Relaxed structures: Au2GeSb

Films of Au2GeSb with (11-20) faces were cut to different thicknesses. Each has the bulk's composition, and bare surfaces. Indices refer to the conventional cell of the ordered crystal (R-3m). On the cubic axes of the simpler crystal in which Ge and Sb aren't told apart, (11-20) is of the type {110}. The in-plane lattice was held at the bulk's, and all atoms relaxed.

The (11-20) surface of Au2GeSb (R-3m), 4.0 Å film, relaxed in r2SCAN:
8
Lattice="6.6246 0.0363 0 -2.4031 6.4252 0 0 0 14.9759" pbc="T T F"
Ge -1.202 3.213 6.409
Au 0.752 1.314 6.558
Au 3.469 5.148 6.558
Sb 3.312 0.018 7.08
Sb 2.111 3.231 7.896
Au 4.671 1.935 8.418
Au -0.449 4.526 8.418
Ge 0 0 8.567

The (11-20) surface of Au2GeSb (R-3m), 4.0 Å film, relaxed in PBEsol:
8
Lattice="6.5136 -0.0006 0 -2.3985 6.4131 0 0 0 14.9759" pbc="T T F"
Ge -1.199 3.207 6.369
Au 0.704 1.282 6.544
Au 3.412 5.13 6.544
Sb 3.257 0 7.111
Sb 2.058 3.206 7.865
Au 4.611 1.924 8.432
Au -0.496 4.489 8.432
Ge 0 0 8.607

The (11-20) surface of Au2GeSb (R-3m), 5.9 Å film, relaxed in r2SCAN:
12
Lattice="6.6246 0.0363 0 -2.4031 6.4252 0 0 0 16.9517" pbc="T T F"
Sb 3.312 0.018 6.457
Au 0.886 1.591 6.559
Au 3.335 4.87 6.559
Ge -1.202 3.213 6.803
Ge 0 0 8.476
Au 4.397 1.536 8.476
Sb 2.111 3.231 8.476
Au -0.176 4.926 8.476
Ge -1.202 3.213 10.149
Au 0.886 1.591 10.393
Au 3.335 4.87 10.393
Sb 3.312 0.018 10.495

The (11-20) surface of Au2GeSb (R-3m), 5.9 Å film, relaxed in PBEsol:
12
Lattice="6.5136 -0.0006 0 -2.3985 6.4131 0 0 0 16.9517" pbc="T T F"
Sb 3.257 0 6.452
Au 0.852 1.559 6.559
Au 3.263 4.853 6.559
Ge -1.199 3.207 6.787
Ge 0 0 8.476
Au 4.314 1.502 8.476
Sb 2.058 3.206 8.476
Au -0.199 4.911 8.476
Ge -1.199 3.207 10.164
Au 0.852 1.559 10.393
Au 3.263 4.853 10.393
Sb 3.257 0 10.5

The (11-20) surface of Au2GeSb (R-3m), 7.9 Å film, relaxed in r2SCAN:
16
Lattice="6.6246 0.0363 0 -2.4031 6.4252 0 0 0 18.9276" pbc="T T F"
Sb 3.312 0.018 6.365
Au 0.686 1.258 6.692
Au 3.536 5.204 6.692
Ge -1.202 3.213 6.782
Sb 2.111 3.231 8.042
Au 4.339 1.47 8.419
Au -0.117 4.992 8.419
Ge 0 0 9.015
Ge -1.202 3.213 9.913
Au 1.084 1.779 10.509
Au 3.137 4.682 10.509
Sb 3.312 0.018 10.886
Ge 0 0 12.145
Au 4.737 1.991 12.236
Au -0.516 4.47 12.236
Sb 2.111 3.231 12.563

The (11-20) surface of Au2GeSb (R-3m), 7.9 Å film, relaxed in PBEsol:
16
Lattice="6.5136 -0.0006 0 -2.3985 6.4131 0 0 0 18.9276" pbc="T T F"
Sb 3.257 0 6.299
Au 0.653 1.231 6.728
Au 3.462 5.181 6.728
Ge -1.199 3.207 6.773
Sb 2.058 3.206 8.076
Au 4.253 1.385 8.394
Au -0.138 5.027 8.394
Ge 0 0 9.066
Ge -1.199 3.207 9.862
Au 1.062 1.821 10.534
Au 3.053 4.592 10.534
Sb 3.257 0 10.851
Ge 0 0 12.155
Au 4.661 1.975 12.199
Au -0.546 4.438 12.199
Sb 2.058 3.206 12.628
